Computed properties of MgCdSn2Sb4 (I-4)

This crystal was built from ZnSnSb2 (I-42d) by making a 3 + 3 superlattice of Zn and Mg (001) planes, then replacing Zn by Cd.

How was it computed?
r2SCAN: meta-GGA DFT, gave the structure
HSE06: hybrid DFT, relaxed for itself
PBEsol: plane-wave DFT, relaxed for itself

Computing times, on virtual CPUs of a shared AMD EPYC server
Method | k-points | One run
r2SCAN | 5×5×5 | 3.4 min on 8 CPUs
PBEsol | 5×5×5 | 3.1 min on 4 CPUs
HSE06 | 5×5×5 | 4.5 min on 16 CPUs
HISS | 3×3×3 | 1.7 min on 8 CPUs
One run is the wall time to compute the 24-atom cell from scratch, at fixed geometry with those k-points, plus any analysis of its bands, orbitals and charges, which differs between methods. Semilocal runs correct the energies, forces and stresses of HISS for a coarse k-mesh, and a single run's time leaves them out.

Spin-orbit coupling is left out of the properties listed below, though the crystal holds Sb.

What does the calculation predict?
Method | Band gap (eV) | Formation energy (eV/atom) | Volume per atom (Å³) | Harmonic-mean electron mass (m_e)
r2SCAN | 0.32 | −0.152 | 34.87 | 0.031
HSE06 | 0.56 | −0.156 | 34.76 | 0.041
PBEsol | 0.00 | −0.047 | 34.29 | n/a

In r2SCAN the gap is direct; the valence edge is mainly Sb p; the conduction edge is mainly Sb s, Sb p and Sn s. The hybrid HISS in a DFT program disagrees on the band gap, giving 0.94 eV.

What is known of its stability?
At 0 K, the machine-learned potential PET-OMAD-S finds no imaginary vibration at the zone centre.

Where are the atoms?
{"space_group": "I-4 (No. 82)", "abc_angstrom": [6.565, 6.565, 38.835], "angles": [90, 90, 90], "sites": [["Mg", "4f", 0, 0.5, 0.0829], ["Cd", "2d", 0.5, 0, 0.25], ["Cd", "4e", 0, 0, 0.1661], ["Mg", "2b", 0, 0, 0.5], ["Sn", "4f", 0.5, 0, 0.0834], ["Sn", "2c", 0, 0.5, 0.25], ["Sn", "4e", 0, 0, 0.3332], ["Sn", "2a", 0, 0, 0], ["Sb", "8g", 0.2505, 0.2502, 0.0416], ["Sb", "8g", 0.248, 0.2507, 0.3753], ["Sb", "8g", 0.2493, 0.248, 0.2083]]}